Er6Co2Ga (Immm)

The starting structure is Materials Project mp-1190071.

VASP relaxed the atoms and the lattice in PBE, with PBE PAW potentials (Co, Ga_d, Er_3), a 520 eV cutoff, Gaussian smearing of 0.1 eV and 4×4×4 k-points along the computed cell's own vectors. The spins are collinear and spin–orbit coupling is left out, so no moment has an orbital part. An atom's moment is the part within a sphere round it, so the atoms' moments needn't add up to the cell's.

Computing times, on virtual CPUs of a shared Intel Xeon server
Method | k-points | Work | Runs | Total CPU time
PBE (VASP) | 4×4×4 | 1 cell of 18 atoms, relaxed | 4 | 4.9 h
A total includes any relaxation, mostly from another method's geometry, and further runs for band edges, spin states, other properties or references, whose cells and meshes can differ.

The 4f electrons of Er are frozen in the core, as in Er³⁺, so no computed moment includes theirs. By Hund's rules the free ion has 9 μB, from spin and orbit together, and a crystal's field can lower that. The PBE formation energy is against the pure elements, each relaxed by the same method, and has no fitted corrections. In a test on known compounds, such values lay typically 0.05 eV per atom from measured enthalpies, and over 0.18 in one case of ten. It doesn't show whether the crystal is stable against other compounds.

Property | Method and value
Net spin moment of the 18-atom cell, without the 4f electrons of Er | PBE gives 0.00 μB
Formation energy | PBE gives −0.313 eV/atom
Volume | PBE gives 23.37 Å³ per atom

In PBE the state given has no atom with a moment of 0.1 μB or more, and no gap or one of under 0.1 eV. Its spins started with sizes of 2.5 μB on Co. The crystal was first relaxed from a start with parallel spins, and two other patterns of signs were then tried at that geometry. Both ended with much the same moments as the first. An order that wasn't tried may lie lower. The relaxation kept the symmetry of the atoms and their starting spins. Any distortions of under 0.02 Å were then averaged out.

The crystal is orthorhombic (Immm). Its 18-atom cell in POSCAR format:
Er6Co2Ga
1.0
-4.574 4.7143 4.8773
4.574 -4.7143 4.8773
4.574 4.7143 -4.8773
Co Ga Er
4 2 12
Direct
0.6625 0.5 0.1625
0.3375 0.5 0.8375
0.8846 0.8846 0
0.1154 0.1154 0
0 0.5 0.5
0.5 0 0.5
0.0416 0.7391 0.3025
0.9584 0.2609 0.6975
0.5634 0.2609 0.3025
0.4366 0.7391 0.6975
0.6738 0.8622 0.1883
0.3262 0.5145 0.1883
0.3262 0.1378 0.8117
0.6738 0.4855 0.8117
0.1811 0.2197 0.4008
0.8189 0.2197 0.0386
0.1811 0.7803 0.9614
0.8189 0.7803 0.5992

Spin moments in μB, without the 4f electrons of Er, in the same order of atoms:
PBE: 0.00 0.00 0.00 0.00 0.00 0.00 0.00 0.00 0.00 0.00 0.00 0.00 0.00 0.00 0.00 0.00 0.00 0.00